Relaxed structures: TaNbCo4

One point defect at a time was put into TaNbCo4: Co vacancy (site 3 of 3); Co-on-Nb antisite. The perfect cell has 36 atoms. Its lattice was held, and the atoms relaxed.

TaNbCo4 (P-6m2), spin-polarized, relaxed in r2SCAN:
{"group": "P-6m2", "cell": {"a": 4.785, "c": 7.863}, "sites": [["Co", "2g", 0, 0, 0.2499], ["Co", "3j", 0.1697, 0.3393, 0], ["Co", "3k", 0.3388, 0.1694, 0.5], ["Nb", "2i", "2/3", "1/3", 0.1906], ["Ta", "2h", "1/3", "2/3", 0.3098]]}

TaNbCo4 (P-6m2), spin-polarized, relaxed in r2SCAN+rVV10:
{"group": "P-6m2", "cell": {"a": 4.77, "c": 7.823}, "sites": [["Co", "2g", 0, 0, 0.2499], ["Co", "3j", 0.1698, 0.3396, 0], ["Co", "3k", 0.339, 0.1695, 0.5], ["Nb", "2i", "2/3", "1/3", 0.1907], ["Ta", "2h", "1/3", "2/3", 0.3094]]}

A neutral Co vacancy (site 3 of 3) in TaNbCo4 (P-6m2), 36-atom cell, spin-polarized, relaxed in r2SCAN:
{"group": "P31m", "cell": {"a": 8.287, "c": 7.863}, "sites": [["Co", "1a", 0, 0, 0.2508], ["Co", "2b", "1/3", "2/3", 0.2482], ["Co", "2b", "1/3", "2/3", 0.7491], ["Co", "3c", 0, 0.167, 0.9939], ["Co", "3c", 0, 0.8338, 0.51], ["Co", "6d", 0.1619, 0.4983, 0.9988], ["Co", "6d", 0.1646, 0.6694, 0.4991], ["Nb", "3c", 0, 0.6659, 0.1898], ["Nb", "3c", 0, 0.6776, 0.8133], ["Ta", "3c", 0, 0.3296, 0.3102], ["Ta", "3c", 0, 0.3453, 0.6883]]}

A neutral Co vacancy (site 3 of 3) in TaNbCo4 (P-6m2), 36-atom cell, spin-polarized, relaxed in PBEsol:
{"group": "P31m", "cell": {"a": 8.145, "c": 7.66}, "sites": [["Co", "1a", 0, 0, 0.2527], ["Co", "2b", "1/3", "2/3", 0.2481], ["Co", "2b", "1/3", "2/3", 0.7477], ["Co", "3c", 0, 0.1638, 0.5242], ["Co", "3c", 0, 0.8349, 0.9999], ["Co", "6d", 0.1652, 0.6671, 0.9952], ["Co", "6d", 0.167, 0.4968, 0.4947], ["Nb", "3c", 0, 0.3182, 0.8195], ["Nb", "3c", 0, 0.3486, 0.1884], ["Ta", "3c", 0, 0.6492, 0.6824], ["Ta", "3c", 0, 0.6821, 0.3078]]}

A neutral Co vacancy (site 3 of 3) in TaNbCo4 (P-6m2), 36-atom cell, spin-polarized, relaxed in r2SCAN+rVV10:
{"group": "P31m", "cell": {"a": 8.262, "c": 7.823}, "sites": [["Co", "1a", 0, 0, 0.2507], ["Co", "2b", "1/3", "2/3", 0.2478], ["Co", "2b", "1/3", "2/3", 0.7488], ["Co", "3c", 0, 0.1668, 0.9929], ["Co", "3c", 0, 0.834, 0.5112], ["Co", "6d", 0.162, 0.4979, 0.9985], ["Co", "6d", 0.1645, 0.6695, 0.4991], ["Nb", "3c", 0, 0.6656, 0.1905], ["Nb", "3c", 0, 0.6787, 0.814], ["Ta", "3c", 0, 0.3296, 0.3095], ["Ta", "3c", 0, 0.3467, 0.6885]]}

A neutral Co-on-Nb antisite in TaNbCo4 (P-6m2), 36-atom cell, spin-polarized, relaxed in r2SCAN:
{"group": "P31m", "cell": {"a": 8.287, "c": 7.863}, "sites": [["Co", "1a", 0, 0, 0.8097], ["Co", "3c", 0, 0.163, 0.4999], ["Co", "3c", 0, 0.3322, 0.751], ["Co", "3c", 0, 0.3348, 0.2507], ["Co", "3c", 0, 0.5042, 0.9987], ["Co", "6d", 0.1632, 0.8321, 0.9992], ["Co", "6d", 0.1682, 0.5042, 0.5013], ["Nb", "1a", 0, 0, 0.1716], ["Nb", "2b", "1/3", "2/3", 0.1908], ["Nb", "2b", "1/3", "2/3", 0.8063], ["Ta", "3c", 0, 0.6701, 0.3121], ["Ta", "3c", 0, 0.6848, 0.6948]]}

A neutral Co-on-Nb antisite in TaNbCo4 (P-6m2), 36-atom cell, spin-polarized, relaxed in PBEsol:
{"group": "P31m", "cell": {"a": 8.145, "c": 7.66}, "sites": [["Co", "1a", 0, 0, 0.8118], ["Co", "3c", 0, 0.4984, 0.002], ["Co", "3c", 0, 0.6648, 0.7512], ["Co", "3c", 0, 0.6682, 0.2517], ["Co", "3c", 0, 0.8359, 0.4984], ["Co", "6d", 0.165, 0.3338, 0.0001], ["Co", "6d", 0.1682, 0.6656, 0.5009], ["Nb", "1a", 0, 0, 0.1603], ["Nb", "2b", "1/3", "2/3", 0.1779], ["Nb", "2b", "1/3", "2/3", 0.8073], ["Ta", "3c", 0, 0.3109, 0.6943], ["Ta", "3c", 0, 0.3348, 0.3195]]}

A neutral Co-on-Nb antisite in TaNbCo4 (P-6m2), 36-atom cell, spin-polarized, relaxed in r2SCAN+rVV10:
{"group": "P31m", "cell": {"a": 8.262, "c": 7.823}, "sites": [["Co", "1a", 0, 0, 0.81], ["Co", "3c", 0, 0.163, 0.5], ["Co", "3c", 0, 0.3324, 0.7509], ["Co", "3c", 0, 0.3349, 0.2506], ["Co", "3c", 0, 0.5044, 0.9986], ["Co", "6d", 0.1633, 0.8322, 0.9993], ["Co", "6d", 0.1682, 0.5043, 0.5012], ["Nb", "1a", 0, 0, 0.1715], ["Nb", "2b", "1/3", "2/3", 0.1909], ["Nb", "2b", "1/3", "2/3", 0.8062], ["Ta", "3c", 0, 0.6702, 0.3122], ["Ta", "3c", 0, 0.6851, 0.6948]]}
